Relaxed structures: Ni4Cu3

Films of Ni4Cu3 with (100) faces were cut to different thicknesses. Each has the bulk's composition, and bare surfaces. Indices refer to the conventional cell of the ordered crystal (I4/mmm). On the cubic axes of the simpler crystal in which Ni and Cu aren't told apart, (100) is of the type {110}. The in-plane lattice was held at the bulk's, and all atoms relaxed.

The (100) surface of Ni4Cu3 (I4/mmm), 3.7 Å film, spin-polarized, relaxed in r2SCAN:
21
Lattice="2.4827 0 0 0 24.7263 0 0 0 15.4734" pbc="T T F"
Cu 1.241 5.301 6.525
Cu 1.241 12.363 6.507
Cu 1.241 19.425 6.525
Ni 1.241 1.843 6.61
Ni 1.241 8.926 6.609
Ni 1.241 15.8 6.609
Ni 1.241 22.884 6.61
Cu 0 0 7.737
Ni 0 3.552 7.737
Cu 0 7.087 7.737
Ni 0 10.635 7.737
Ni 0 14.091 7.737
Cu 0 17.639 7.737
Ni 0 21.175 7.737
Ni 1.241 1.843 8.864
Cu 1.241 5.301 8.948
Ni 1.241 8.926 8.865
Ni 1.241 15.8 8.865
Cu 1.241 19.425 8.948
Ni 1.241 22.884 8.864
Cu 1.241 12.363 8.967

The (100) surface of Ni4Cu3 (I4/mmm), 3.7 Å film, spin-polarized, relaxed in PBEsol:
21
Lattice="2.4735 0 0 0 24.5863 0 0 0 15.4734" pbc="T T F"
Cu 1.237 5.278 6.526
Cu 1.237 12.293 6.505
Cu 1.237 19.308 6.526
Ni 1.237 1.833 6.616
Ni 1.237 8.876 6.61
Ni 1.237 15.71 6.61
Ni 1.237 22.753 6.616
Cu 0 0 7.737
Ni 0 3.553 7.737
Cu 0 7.054 7.737
Ni 0 10.59 7.737
Ni 0 13.996 7.737
Cu 0 17.532 7.737
Ni 0 21.033 7.737
Ni 1.237 1.833 8.857
Cu 1.237 5.278 8.947
Ni 1.237 8.876 8.863
Ni 1.237 15.71 8.863
Cu 1.237 19.308 8.947
Ni 1.237 22.753 8.857
Cu 1.237 12.293 8.969

The (100) surface of Ni4Cu3 (I4/mmm), 4.9 Å film, spin-polarized, relaxed in r2SCAN:
28
Lattice="2.4827 0 0 0 24.7263 0 0 0 16.7102" pbc="T T F"
Ni 1.241 1.902 6.504
Ni 1.241 22.825 6.504
Cu 1.241 5.211 6.578
Ni 1.241 8.97 6.612
Ni 1.241 15.756 6.612
Cu 1.241 19.515 6.578
Cu 1.241 12.363 6.689
Cu 0 0 7.454
Cu 0 7.064 7.603
Cu 0 17.662 7.603
Ni 0 3.514 7.769
Ni 0 21.212 7.769
Ni 0 10.629 7.851
Ni 0 14.097 7.851
Ni 1.241 1.734 8.859
Ni 1.241 8.849 8.942
Ni 1.241 15.878 8.942
Ni 1.241 22.992 8.859
Cu 1.241 5.299 9.107
Cu 1.241 19.427 9.107
Cu 1.241 12.363 9.256
Cu 0 0 10.022
Ni 0 3.393 10.099
Cu 0 7.152 10.132
Cu 0 17.574 10.132
Ni 0 21.333 10.099
Ni 0 10.461 10.206
Ni 0 14.265 10.206

The (100) surface of Ni4Cu3 (I4/mmm), 4.9 Å film, spin-polarized, relaxed in PBEsol:
28
Lattice="2.4735 0 0 0 24.5863 0 0 0 16.7102" pbc="T T F"
Ni 1.237 1.898 6.53
Ni 1.237 22.689 6.53
Cu 1.237 5.186 6.579
Ni 1.237 8.924 6.617
Ni 1.237 15.663 6.617
Cu 1.237 19.4 6.579
Cu 1.237 12.293 6.674
Cu 0 0 7.479
Cu 0 7.031 7.611
Cu 0 17.556 7.611
Ni 0 3.498 7.764
Ni 0 10.568 7.825
Ni 0 14.018 7.825
Ni 0 21.088 7.764
Ni 1.237 1.725 8.885
Ni 1.237 8.795 8.946
Ni 1.237 15.792 8.946
Ni 1.237 22.861 8.885
Cu 1.237 5.262 9.099
Cu 1.237 19.324 9.099
Cu 1.237 12.293 9.231
Cu 0 0 10.036
Ni 0 3.369 10.093
Cu 0 7.107 10.131
Cu 0 17.479 10.131
Ni 0 21.217 10.093
Ni 0 10.396 10.18
Ni 0 14.191 10.18

The (100) surface of Ni4Cu3 (I4/mmm), 6.2 Å film, spin-polarized, relaxed in r2SCAN:
35
Lattice="2.4827 0 0 0 24.7263 0 0 0 17.9469" pbc="T T F"
Cu 1.241 5.264 6.534
Cu 1.241 12.363 6.516
Cu 1.241 19.463 6.534
Ni 1.241 1.797 6.606
Ni 1.241 8.927 6.593
Ni 1.241 15.799 6.593
Ni 1.241 22.93 6.606
Cu 0 0 7.711
Ni 0 3.515 7.712
Cu 0 7.101 7.664
Ni 0 10.607 7.71
Ni 0 14.119 7.71
Cu 0 17.625 7.664
Ni 0 21.211 7.712
Ni 1.241 1.84 8.973
Cu 1.241 5.317 8.973
Ni 1.241 8.899 8.973
Cu 1.241 12.363 8.973
Ni 1.241 15.827 8.973
Cu 1.241 19.41 8.973
Ni 1.241 22.886 8.973
Cu 0 0 10.236
Ni 0 3.515 10.235
Ni 0 10.607 10.237
Ni 0 14.119 10.237
Ni 0 21.211 10.235
Cu 0 7.101 10.282
Cu 0 17.625 10.282
Ni 1.241 1.797 11.34
Ni 1.241 22.93 11.34
Cu 1.241 5.264 11.413
Ni 1.241 8.927 11.354
Cu 1.241 12.363 11.431
Ni 1.241 15.799 11.354
Cu 1.241 19.463 11.413

The (100) surface of Ni4Cu3 (I4/mmm), 6.2 Å film, spin-polarized, relaxed in PBEsol:
35
Lattice="2.4735 0 0 0 24.5863 0 0 0 17.9469" pbc="T T F"
Cu 1.237 5.229 6.534
Cu 1.237 12.293 6.526
Cu 1.237 19.357 6.534
Ni 1.237 1.822 6.63
Ni 1.237 8.88 6.609
Ni 1.237 15.707 6.609
Ni 1.237 22.764 6.63
Cu 0 0 7.692
Ni 0 3.511 7.726
Cu 0 7.058 7.663
Ni 0 10.55 7.716
Ni 0 14.036 7.716
Cu 0 17.528 7.663
Ni 0 21.075 7.726
Ni 1.237 1.797 8.973
Cu 1.237 5.295 8.973
Ni 1.237 8.832 8.973
Cu 1.237 12.293 8.973
Ni 1.237 15.755 8.973
Cu 1.237 19.291 8.973
Ni 1.237 22.789 8.973
Ni 0 3.511 10.221
Ni 0 10.55 10.231
Ni 0 14.036 10.231
Ni 0 21.075 10.221
Cu 0 0 10.255
Cu 0 7.058 10.284
Cu 0 17.528 10.284
Ni 1.237 1.822 11.317
Ni 1.237 8.88 11.338
Ni 1.237 15.707 11.338
Ni 1.237 22.764 11.317
Cu 1.237 5.229 11.413
Cu 1.237 12.293 11.42
Cu 1.237 19.357 11.413
